Relaxed structures: Cd2SnZnO4

In Cd2SnZnO4, every Zn atom was replaced by Mg or Cu. Each began in the structure of Cd2SnZnO4, and the atoms and the lattice relaxed within its symmetry.

Cd2SnZnO4 (Pmm2), unstable to distortion according to a learned potential, relaxed in PBE (Quantum ESPRESSO):
{"group": "Pmm2", "cell": {"a": 3.58, "b": 7.485, "c": 4.869}, "sites": [["Cd", "2h", 0.5, 0.274, 0.7013], ["O", "1c", 0.5, 0, 0.8787], ["O", "1d", 0.5, 0.5, 0.4174], ["O", "2g", 0, 0.2823, 0.9796], ["Sn", "1a", 0, 0, 0.1372], ["Zn", "1b", 0, 0.5, 0.2049]]}
